Relaxed structures: BeO

In BeO, one Be atom in 36 was replaced by Co, Ni or Se. All runs used one cell of 72 atoms, in which the atoms and the lattice relaxed.

Co substituting for Be in BeO (P63mc), 1 in 36, spin-polarized, relaxed in r2SCAN:
{"group": "P3m1", "cell": {"a": 8.124, "c": 8.789}, "sites": [["Be", "1a", 0, 0, 0.9977], ["Be", "1b", "1/3", "2/3", 0.0004], ["Be", "1b", "1/3", "2/3", 0.501], ["Be", "1c", "2/3", "1/3", 0.0007], ["Be", "1c", "2/3", "1/3", 0.5006], ["Be", "3d", 0.1107, 0.5553, 0.7503], ["Be", "3d", 0.1115, 0.5557, 0.2502], ["Be", "3d", 0.1123, 0.2246, 0.2429], ["Be", "3d", 0.1145, 0.229, 0.7538], ["Be", "3d", 0.4442, 0.2221, 0.2505], ["Be", "3d", 0.4449, 0.2224, 0.7506], ["Be", "6e", 0.0019, 0.3389, 0.5006], ["Be", "6e", 0.3351, 0.0006, 0.9998], ["Co", "1a", 0, 0, 0.5001], ["O", "1a", 0, 0, 0.2843], ["O", "1a", 0, 0, 0.8062], ["O", "1b", "1/3", "2/3", 0.3118], ["O", "1b", "1/3", "2/3", 0.8113], ["O", "1c", "2/3", "1/3", 0.312], ["O", "1c", "2/3", "1/3", 0.8115], ["O", "3d", 0.1109, 0.5555, 0.5615], ["O", "3d", 0.1114, 0.5557, 0.062], ["O", "3d", 0.1124, 0.2247, 0.0559], ["O", "3d", 0.1262, 0.2523, 0.5699], ["O", "3d", 0.4438, 0.2219, 0.5613], ["O", "3d", 0.4447, 0.2224, 0.0621], ["O", "6e", 0.0005, 0.333, 0.3108], ["O", "6e", 0.3359, 0.0013, 0.813]]}

Co substituting for Be in BeO (P63mc), 1 in 36, spin-polarized, relaxed in PBEsol:
{"group": "P3m1", "cell": {"a": 8.127, "c": 8.794}, "sites": [["Be", "1a", 0, 0, 0.9983], ["Be", "1b", "1/3", "2/3", 0.0003], ["Be", "1b", "1/3", "2/3", 0.5009], ["Be", "1c", "2/3", "1/3", 0.0006], ["Be", "1c", "2/3", "1/3", 0.5006], ["Be", "3d", 0.1107, 0.5554, 0.7502], ["Be", "3d", 0.1115, 0.5557, 0.2502], ["Be", "3d", 0.1124, 0.2249, 0.2434], ["Be", "3d", 0.1141, 0.2283, 0.7541], ["Be", "3d", 0.4443, 0.2222, 0.2504], ["Be", "3d", 0.4448, 0.2224, 0.7506], ["Be", "6e", 0.0013, 0.3382, 0.5003], ["Be", "6e", 0.3351, 0.0006, 0.9998], ["Co", "1a", 0, 0, 0.4993], ["O", "1a", 0, 0, 0.2846], ["O", "1a", 0, 0, 0.8071], ["O", "1b", "1/3", "2/3", 0.3118], ["O", "1b", "1/3", "2/3", 0.8112], ["O", "1c", "2/3", "1/3", 0.3119], ["O", "1c", "2/3", "1/3", 0.8115], ["O", "3d", 0.1109, 0.5555, 0.5614], ["O", "3d", 0.1114, 0.5557, 0.062], ["O", "3d", 0.1124, 0.2248, 0.0561], ["O", "3d", 0.1256, 0.2513, 0.5698], ["O", "3d", 0.4439, 0.222, 0.5613], ["O", "3d", 0.4448, 0.2224, 0.062], ["O", "6e", 0.0004, 0.3331, 0.3108], ["O", "6e", 0.3358, 0.0013, 0.813]]}

Co substituting for Be in BeO (P63mc), 1 in 36, spin-polarized, relaxed in r2SCAN+rVV10:
{"group": "P3m1", "cell": {"a": 8.111, "c": 8.776}, "sites": [["Be", "1a", 0, 0, 0.9977], ["Be", "1b", "1/3", "2/3", 0.0003], ["Be", "1b", "1/3", "2/3", 0.501], ["Be", "1c", "2/3", "1/3", 0.0007], ["Be", "1c", "2/3", "1/3", 0.5006], ["Be", "3d", 0.1107, 0.5553, 0.7503], ["Be", "3d", 0.1115, 0.5557, 0.2502], ["Be", "3d", 0.1123, 0.2246, 0.2429], ["Be", "3d", 0.1145, 0.2289, 0.7539], ["Be", "3d", 0.4442, 0.2221, 0.2505], ["Be", "3d", 0.4448, 0.2224, 0.7506], ["Be", "6e", 0.0018, 0.3388, 0.5006], ["Be", "6e", 0.3351, 0.0006, 0.9998], ["Co", "1a", 0, 0, 0.5001], ["O", "1a", 0, 0, 0.2843], ["O", "1a", 0, 0, 0.8061], ["O", "1b", "1/3", "2/3", 0.3119], ["O", "1b", "1/3", "2/3", 0.8113], ["O", "1c", "2/3", "1/3", 0.312], ["O", "1c", "2/3", "1/3", 0.8115], ["O", "3d", 0.1109, 0.5555, 0.5615], ["O", "3d", 0.1114, 0.5557, 0.062], ["O", "3d", 0.1124, 0.2247, 0.0559], ["O", "3d", 0.1262, 0.2524, 0.57], ["O", "3d", 0.4437, 0.2219, 0.5613], ["O", "3d", 0.4447, 0.2224, 0.0621], ["O", "6e", 0.0005, 0.333, 0.3108], ["O", "6e", 0.3359, 0.0013, 0.8131]]}

Co substituting for Be in BeO (P63mc), 1 in 36, spin-polarized, relaxed in HSE06:
{"group": "P3m1", "cell": {"a": 8.111, "c": 8.769}, "sites": [["Be", "1a", 0, 0, 0.9975], ["Be", "1b", "1/3", "2/3", 0.0005], ["Be", "1b", "1/3", "2/3", 0.5011], ["Be", "1c", "2/3", "1/3", 0.0008], ["Be", "1c", "2/3", "1/3", 0.5006], ["Be", "3d", 0.1107, 0.5554, 0.7504], ["Be", "3d", 0.1115, 0.5557, 0.2503], ["Be", "3d", 0.1123, 0.2246, 0.2425], ["Be", "3d", 0.1147, 0.2293, 0.754], ["Be", "3d", 0.4442, 0.2221, 0.2506], ["Be", "3d", 0.4449, 0.2225, 0.7507], ["Be", "6e", 0.0021, 0.3392, 0.5008], ["Be", "6e", 0.3352, 0.0006, 0.9998], ["Co", "1a", 0, 0, 0.5001], ["O", "1a", 0, 0, 0.2838], ["O", "1a", 0, 0, 0.806], ["O", "1b", "1/3", "2/3", 0.3118], ["O", "1b", "1/3", "2/3", 0.8113], ["O", "1c", "2/3", "1/3", 0.312], ["O", "1c", "2/3", "1/3", 0.8114], ["O", "3d", 0.111, 0.5555, 0.5615], ["O", "3d", 0.1114, 0.5557, 0.062], ["O", "3d", 0.1124, 0.2248, 0.0556], ["O", "3d", 0.1264, 0.2527, 0.57], ["O", "3d", 0.4437, 0.2219, 0.5613], ["O", "3d", 0.4448, 0.2224, 0.0621], ["O", "6e", 0.0005, 0.333, 0.3108], ["O", "6e", 0.336, 0.0014, 0.8131]]}

Ni substituting for Be in BeO (P63mc), 1 in 36, spin-polarized, relaxed in r2SCAN:
{"group": "P3m1", "cell": {"a": 8.126, "c": 8.775}, "sites": [["Be", "1a", 0, 0, 0.9975], ["Be", "1b", "1/3", "2/3", 0.0001], ["Be", "1b", "1/3", "2/3", 0.5009], ["Be", "1c", "2/3", "1/3", 0.0005], ["Be", "1c", "2/3", "1/3", 0.5006], ["Be", "3d", 0.1107, 0.5553, 0.75], ["Be", "3d", 0.1115, 0.5558, 0.2499], ["Be", "3d", 0.112, 0.224, 0.2446], ["Be", "3d", 0.115, 0.23, 0.7534], ["Be", "3d", 0.4443, 0.2222, 0.2503], ["Be", "3d", 0.4449, 0.2224, 0.7505], ["Be", "6e", 0.0014, 0.3386, 0.4998], ["Be", "6e", 0.3349, 0.0006, 0.0001], ["Ni", "1a", 0, 0, 0.5061], ["O", "1a", 0, 0, 0.2902], ["O", "1a", 0, 0, 0.8043], ["O", "1b", "1/3", "2/3", 0.3116], ["O", "1b", "1/3", "2/3", 0.8109], ["O", "1c", "2/3", "1/3", 0.3118], ["O", "1c", "2/3", "1/3", 0.8113], ["O", "3d", 0.1107, 0.5553, 0.5612], ["O", "3d", 0.1115, 0.5557, 0.0617], ["O", "3d", 0.1119, 0.2237, 0.0567], ["O", "3d", 0.1271, 0.2542, 0.5688], ["O", "3d", 0.4439, 0.2219, 0.5613], ["O", "3d", 0.4448, 0.2224, 0.0618], ["O", "6e", 0.0003, 0.3332, 0.3104], ["O", "6e", 0.3357, 0.0012, 0.813]]}

Ni substituting for Be in BeO (P63mc), 1 in 36, spin-polarized, relaxed in PBEsol:
{"group": "P3m1", "cell": {"a": 8.13, "c": 8.78}, "sites": [["Be", "1a", 0, 0, 0.9979], ["Be", "1b", "1/3", "2/3", 0.5009], ["Be", "1b", "1/3", "2/3", 0], ["Be", "1c", "2/3", "1/3", 0.0005], ["Be", "1c", "2/3", "1/3", 0.5006], ["Be", "3d", 0.1107, 0.5553, 0.7499], ["Be", "3d", 0.1116, 0.5558, 0.25], ["Be", "3d", 0.1123, 0.2246, 0.2449], ["Be", "3d", 0.1146, 0.2293, 0.7534], ["Be", "3d", 0.4444, 0.2222, 0.2503], ["Be", "3d", 0.4448, 0.2224, 0.7505], ["Be", "6e", 0.001, 0.338, 0.4997], ["Be", "6e", 0.3349, 0.0006, 0.0001], ["Ni", "1a", 0, 0, 0.5046], ["O", "1a", 0, 0, 0.2901], ["O", "1a", 0, 0, 0.8053], ["O", "1b", "1/3", "2/3", 0.3116], ["O", "1b", "1/3", "2/3", 0.8109], ["O", "1c", "2/3", "1/3", 0.3118], ["O", "1c", "2/3", "1/3", 0.8114], ["O", "3d", 0.1107, 0.5553, 0.5611], ["O", "3d", 0.1115, 0.5558, 0.0616], ["O", "3d", 0.1119, 0.2237, 0.0569], ["O", "3d", 0.1268, 0.2536, 0.5688], ["O", "3d", 0.444, 0.222, 0.5613], ["O", "3d", 0.4448, 0.2224, 0.0618], ["O", "6e", 0.0003, 0.3332, 0.3103], ["O", "6e", 0.3356, 0.0012, 0.8129]]}

Ni substituting for Be in BeO (P63mc), 1 in 36, spin-polarized, relaxed in r2SCAN+rVV10:
{"group": "P3m1", "cell": {"a": 8.114, "c": 8.762}, "sites": [["Be", "1a", 0, 0, 0.9975], ["Be", "1b", "1/3", "2/3", 0], ["Be", "1b", "1/3", "2/3", 0.5009], ["Be", "1c", "2/3", "1/3", 0.0005], ["Be", "1c", "2/3", "1/3", 0.5006], ["Be", "3d", 0.1106, 0.5553, 0.75], ["Be", "3d", 0.1115, 0.5558, 0.25], ["Be", "3d", 0.112, 0.224, 0.2447], ["Be", "3d", 0.115, 0.23, 0.7534], ["Be", "3d", 0.4443, 0.2222, 0.2503], ["Be", "3d", 0.4448, 0.2224, 0.7505], ["Be", "6e", 0.0014, 0.3385, 0.4998], ["Be", "6e", 0.3349, 0.0006, 0.0001], ["Ni", "1a", 0, 0, 0.5063], ["O", "1a", 0, 0, 0.2904], ["O", "1a", 0, 0, 0.8043], ["O", "1b", "1/3", "2/3", 0.3116], ["O", "1b", "1/3", "2/3", 0.8109], ["O", "1c", "2/3", "1/3", 0.3119], ["O", "1c", "2/3", "1/3", 0.8113], ["O", "3d", 0.1107, 0.5553, 0.5612], ["O", "3d", 0.1115, 0.5557, 0.0617], ["O", "3d", 0.1118, 0.2237, 0.0567], ["O", "3d", 0.1272, 0.2543, 0.5688], ["O", "3d", 0.4438, 0.2219, 0.5612], ["O", "3d", 0.4448, 0.2224, 0.0618], ["O", "6e", 0.0003, 0.3332, 0.3104], ["O", "6e", 0.3357, 0.0012, 0.813]]}
